Relaxed structures: BaGe7P12

In BaGe7P12, one Ge atom in 14 (6-fold site) was replaced by Al, Sn or Sb. All runs used one cell of 40 atoms, in which the atoms and the lattice relaxed.

BaGe7P12 (R-3), relaxed in PBEsol:
{"group": "R-3", "cell": {"a": 12.588, "c": 9.199}, "sites": [["Ba", "3a", 0, 0, 0], ["Ge", "3b", 0, 0, 0.5], ["Ge", "18f", 0.031, 0.6018, 0.0482], ["P", "18f", 0.0083, 0.4375, 0.7016], ["P", "18f", 0.0681, 0.1708, 0.6859]]}

BaGe7P12 (R-3), relaxed in r2SCAN+SOC:
{"group": "R-3", "cell": {"a": 12.732, "c": 9.33}, "sites": [["Ba", "3a", 0, 0, 0], ["Ge", "3b", 0, 0, 0.5], ["Ge", "18f", 0.0296, 0.6011, 0.0464], ["P", "18f", 0.0045, 0.4346, 0.7057], ["P", "18f", 0.0668, 0.1724, 0.6817]]}

Al substituting for Ge (6-fold site) in BaGe7P12 (R-3), 1 in 14, relaxed in r2SCAN:
{"group": "R-3", "cell": {"a": 12.731, "c": 18.659}, "sites": [["Al", "3a", 0, 0, 0], ["Ba", "6c", 0, 0, 0.2485], ["Ge", "3b", 0, 0, 0.5], ["Ge", "18f", 0.029, 0.6002, 0.2273], ["Ge", "18f", 0.0302, 0.6021, 0.7266], ["P", "18f", 0.0035, 0.4344, 0.8968], ["P", "18f", 0.0049, 0.4348, 0.3972], ["P", "18f", 0.0666, 0.1723, 0.4089], ["P", "18f", 0.067, 0.1718, 0.9097]]}

Al substituting for Ge (6-fold site) in BaGe7P12 (R-3), 1 in 14, relaxed in PBEsol:
{"group": "R-3", "cell": {"a": 12.582, "c": 18.414}, "sites": [["Al", "3a", 0, 0, 0], ["Ba", "6c", 0, 0, 0.2491], ["Ge", "3b", 0, 0, 0.5], ["Ge", "18f", 0.0305, 0.601, 0.2266], ["Ge", "18f", 0.0318, 0.6031, 0.7258], ["P", "18f", 0.0076, 0.4374, 0.8986], ["P", "18f", 0.0088, 0.4375, 0.3989], ["P", "18f", 0.0681, 0.1708, 0.407], ["P", "18f", 0.0688, 0.1704, 0.9077]]}

Al substituting for Ge (6-fold site) in BaGe7P12 (R-3), 1 in 14, relaxed in r2SCAN+SOC:
{"group": "R-3", "cell": {"a": 12.731, "c": 18.66}, "sites": [["Al", "3a", 0, 0, 0], ["Ba", "6c", 0, 0, 0.2487], ["Ge", "3b", 0, 0, 0.5], ["Ge", "18f", 0.0291, 0.6003, 0.2273], ["Ge", "18f", 0.0302, 0.602, 0.7266], ["P", "18f", 0.0035, 0.4343, 0.8968], ["P", "18f", 0.0049, 0.4348, 0.3972], ["P", "18f", 0.0666, 0.1723, 0.409], ["P", "18f", 0.067, 0.1718, 0.9097]]}

Al substituting for Ge (6-fold site) in BaGe7P12 (R-3), 1 in 14, relaxed in HSE06:
{"group": "R-3", "cell": {"a": 12.704, "c": 18.628}, "sites": [["Al", "3a", 0, 0, 0], ["Ba", "6c", 0, 0, 0.2483], ["Ge", "3b", 0, 0, 0.5], ["Ge", "18f", 0.0295, 0.6001, 0.2272], ["Ge", "18f", 0.031, 0.6028, 0.7263], ["P", "18f", 0.0034, 0.4344, 0.8969], ["P", "18f", 0.0053, 0.4343, 0.3973], ["P", "18f", 0.0666, 0.1711, 0.4091], ["P", "18f", 0.0679, 0.1716, 0.9098]]}

Sn substituting for Ge (6-fold site) in BaGe7P12 (R-3), 1 in 14, relaxed in r2SCAN:
{"group": "R-3", "cell": {"a": 12.792, "c": 18.711}, "sites": [["Ba", "6c", 0, 0, 0.2517], ["Ge", "3b", 0, 0, 0.5], ["Ge", "18f", 0.0279, 0.6026, 0.7269], ["Ge", "18f", 0.0294, 0.5992, 0.227], ["P", "18f", 0.0032, 0.4363, 0.897], ["P", "18f", 0.0076, 0.4334, 0.3968], ["P", "18f", 0.065, 0.1714, 0.4095], ["P", "18f", 0.0705, 0.1814, 0.9055], ["Sn", "3a", 0, 0, 0]]}

Sn substituting for Ge (6-fold site) in BaGe7P12 (R-3), 1 in 14, relaxed in PBEsol:
{"group": "R-3", "cell": {"a": 12.65, "c": 18.443}, "sites": [["Ba", "6c", 0, 0, 0.2514], ["Ge", "3b", 0, 0, 0.5], ["Ge", "18f", 0.0291, 0.6038, 0.726], ["Ge", "18f", 0.0307, 0.5994, 0.2262], ["P", "18f", 0.007, 0.4397, 0.899], ["P", "18f", 0.0117, 0.4358, 0.3989], ["P", "18f", 0.066, 0.1698, 0.4075], ["P", "18f", 0.0722, 0.1808, 0.9031], ["Sn", "3a", 0, 0, 0]]}

Sn substituting for Ge (6-fold site) in BaGe7P12 (R-3), 1 in 14, relaxed in r2SCAN+SOC:
{"group": "R-3", "cell": {"a": 12.792, "c": 18.71}, "sites": [["Ba", "6c", 0, 0, 0.2516], ["Ge", "3b", 0, 0, 0.5], ["Ge", "18f", 0.0279, 0.6026, 0.7269], ["Ge", "18f", 0.0294, 0.5992, 0.227], ["P", "18f", 0.0032, 0.4363, 0.897], ["P", "18f", 0.0076, 0.4334, 0.3968], ["P", "18f", 0.065, 0.1714, 0.4095], ["P", "18f", 0.0705, 0.1814, 0.9055], ["Sn", "3a", 0, 0, 0]]}

Sn substituting for Ge (6-fold site) in BaGe7P12 (R-3), 1 in 14, relaxed in HSE06:
{"group": "R-3", "cell": {"a": 12.757, "c": 18.714}, "sites": [["Ba", "6c", 0, 0, 0.2518], ["Ge", "3b", 0, 0, 0.5], ["Ge", "18f", 0.0285, 0.6032, 0.727], ["Ge", "18f", 0.0301, 0.5996, 0.227], ["P", "18f", 0.0032, 0.436, 0.8965], ["P", "18f", 0.0079, 0.4329, 0.3964], ["P", "18f", 0.0655, 0.1704, 0.41], ["P", "18f", 0.0714, 0.1808, 0.9059], ["Sn", "3a", 0, 0, 0]]}

Sb substituting for Ge (6-fold site) in BaGe7P12 (R-3), 1 in 14, relaxed in r2SCAN:
{"group": "R-3", "cell": {"a": 12.823, "c": 18.643}, "sites": [["Ba", "6c", 0, 0, 0.2513], ["Ge", "3b", 0, 0, 0.5], ["Ge", "18f", 0.0275, 0.6028, 0.7265], ["Ge", "18f", 0.0294, 0.5984, 0.2267], ["P", "18f", 0.0023, 0.4371, 0.8976], ["P", "18f", 0.0081, 0.433, 0.398], ["P", "18f", 0.0638, 0.1708, 0.4092], ["P", "18f", 0.0713, 0.1846, 0.903], ["Sb", "3a", 0, 0, 0]]}

Sb substituting for Ge (6-fold site) in BaGe7P12 (R-3), 1 in 14, relaxed in PBEsol:
{"group": "R-3", "cell": {"a": 12.679, "c": 18.308}, "sites": [["Ba", "6c", 0, 0, 0.2509], ["Ge", "3b", 0, 0, 0.5], ["Ge", "18f", 0.0288, 0.6037, 0.7251], ["Ge", "18f", 0.0305, 0.5985, 0.2256], ["P", "18f", 0.006, 0.4405, 0.9004], ["P", "18f", 0.0122, 0.4359, 0.4011], ["P", "18f", 0.0644, 0.169, 0.4067], ["P", "18f", 0.0721, 0.1834, 0.9], ["Sb", "3a", 0, 0, 0]]}

Sb substituting for Ge (6-fold site) in BaGe7P12 (R-3), 1 in 14, relaxed in r2SCAN+SOC:
{"group": "R-3", "cell": {"a": 12.83, "c": 18.629}, "sites": [["Ba", "6c", 0, 0, 0.2513], ["Ge", "3b", 0, 0, 0.5], ["Ge", "18f", 0.0275, 0.6025, 0.7264], ["Ge", "18f", 0.0293, 0.5984, 0.2266], ["P", "18f", 0.002, 0.4368, 0.8978], ["P", "18f", 0.0078, 0.4331, 0.3982], ["P", "18f", 0.0636, 0.1707, 0.4092], ["P", "18f", 0.0709, 0.1844, 0.9028], ["Sb", "3a", 0, 0, 0]]}

Sb substituting for Ge (6-fold site) in BaGe7P12 (R-3), 1 in 14, relaxed in HSE06:
{"group": "R-3", "cell": {"a": 12.79, "c": 18.618}, "sites": [["Ba", "6c", 0, 0, 0.2516], ["Ge", "3b", 0, 0, 0.5], ["Ge", "18f", 0.0279, 0.6025, 0.7264], ["Ge", "18f", 0.0299, 0.5993, 0.2265], ["P", "18f", 0.0022, 0.4364, 0.8978], ["P", "18f", 0.0079, 0.4333, 0.3981], ["P", "18f", 0.0642, 0.17, 0.4094], ["P", "18f", 0.071, 0.1832, 0.9031], ["Sb", "3a", 0, 0, 0]]}
